Relaxed structures: Sr2PtH4

In Sr2PtH4, every Sr atom was replaced by Ca or Ba. Each began in the structure of Sr2PtH4, and the atoms and the lattice relaxed within its symmetry.

Sr2PtH4 (I4/mmm), relaxed in BLYP+D3(BJ)-ATM (our DFT code):
{"group": "I4/mmm", "cell": {"a": 3.784, "c": 13.816}, "sites": [["H", "4d", 0, 0.5, 0.25], ["H", "4e", 0, 0, 0.12], ["Pt", "2a", 0, 0, 0], ["Sr", "4e", 0, 0, 0.355]]}

Sr2PtH4 (I4/mmm), relaxed in r2SCAN+SOC (VASP):
{"group": "I4/mmm", "cell": {"a": 3.831, "c": 14.017}, "sites": [["H", "4d", 0, 0.5, 0.25], ["H", "4e", 0, 0, 0.1177], ["Pt", "2a", 0, 0, 0], ["Sr", "4e", 0, 0, 0.3561]]}

Sr2PtH4 (I4/mmm), relaxed in mBEEF (VASP):
{"group": "I4/mmm", "cell": {"a": 3.883, "c": 14.197}, "sites": [["H", "4d", 0, 0.5, 0.25], ["H", "4e", 0, 0, 0.1149], ["Pt", "2a", 0, 0, 0], ["Sr", "4e", 0, 0, 0.356]]}

Ca2PtH4 (I4/mmm), relaxed in r2SCAN+SOC (VASP):
{"group": "I4/mmm", "cell": {"a": 3.558, "c": 13.447}, "sites": [["Ca", "4e", 0, 0, 0.3524], ["H", "4d", 0, 0.5, 0.25], ["H", "4e", 0, 0, 0.1222], ["Pt", "2a", 0, 0, 0]]}

Ca2PtH4 (I4/mmm), relaxed in mBEEF (VASP):
{"group": "I4/mmm", "cell": {"a": 3.612, "c": 13.62}, "sites": [["Ca", "4e", 0, 0, 0.3528], ["H", "4d", 0, 0.5, 0.25], ["H", "4e", 0, 0, 0.1194], ["Pt", "2a", 0, 0, 0]]}

Ba2PtH4 (I4/mmm), relaxed in PBEsol (VASP):
{"group": "I4/mmm", "cell": {"a": 4.027, "c": 14.204}, "sites": [["Ba", "4e", 0, 0, 0.3625], ["H", "4d", 0, 0.5, 0.25], ["H", "4e", 0, 0, 0.1172], ["Pt", "2a", 0, 0, 0]]}

Ba2PtH4 (I4/mmm), relaxed in BLYP+D3(BJ)-ATM (our DFT code):
{"group": "I4/mmm", "cell": {"a": 4.075, "c": 14.382}, "sites": [["Ba", "4e", 0, 0, 0.3597], ["H", "4d", 0, 0.5, 0.25], ["H", "4e", 0, 0, 0.1158], ["Pt", "2a", 0, 0, 0]]}

Ba2PtH4 (I4/mmm), relaxed in r2SCAN+SOC (VASP):
{"group": "I4/mmm", "cell": {"a": 4.096, "c": 14.524}, "sites": [["Ba", "4e", 0, 0, 0.3613], ["H", "4d", 0, 0.5, 0.25], ["H", "4e", 0, 0, 0.114], ["Pt", "2a", 0, 0, 0]]}

Ba2PtH4 (I4/mmm), relaxed in mBEEF (VASP):
{"group": "I4/mmm", "cell": {"a": 4.149, "c": 14.785}, "sites": [["Ba", "4e", 0, 0, 0.3604], ["H", "4d", 0, 0.5, 0.25], ["H", "4e", 0, 0, 0.1107], ["Pt", "2a", 0, 0, 0]]}

Ba2PtH4 (I4/mmm), relaxed in HSE06 (our DFT code):
{"group": "I4/mmm", "cell": {"a": 4.102, "c": 14.609}, "sites": [["Ba", "4e", 0, 0, 0.36], ["H", "4d", 0, 0.5, 0.25], ["H", "4e", 0, 0, 0.1134], ["Pt", "2a", 0, 0, 0]]}

Ba2PtH4 (I4/mmm), held on the lattice of Sr2PtH4, relaxed in r2SCAN (our DFT code):
{"group": "I4/mmm", "cell": {"a": 3.829, "c": 14.004}, "sites": [["Ba", "4e", 0, 0, 0.3635], ["H", "4d", 0, 0.5, 0.25], ["H", "4e", 0, 0, 0.1178], ["Pt", "2a", 0, 0, 0]]}

Ba2PtH4 (I4/mmm), held on the lattice of Sr2PtH4, relaxed in r2SCAN+SOC (VASP):
{"group": "I4/mmm", "cell": {"a": 3.832, "c": 14.014}, "sites": [["Ba", "4e", 0, 0, 0.3636], ["H", "4d", 0, 0.5, 0.25], ["H", "4e", 0, 0, 0.1178], ["Pt", "2a", 0, 0, 0]]}

Ba2PtH4 (I4/mmm), held on the lattice of Sr2PtH4, relaxed in mBEEF (VASP):
{"group": "I4/mmm", "cell": {"a": 3.883, "c": 14.197}, "sites": [["Ba", "4e", 0, 0, 0.363], ["H", "4d", 0, 0.5, 0.25], ["H", "4e", 0, 0, 0.1149], ["Pt", "2a", 0, 0, 0]]}
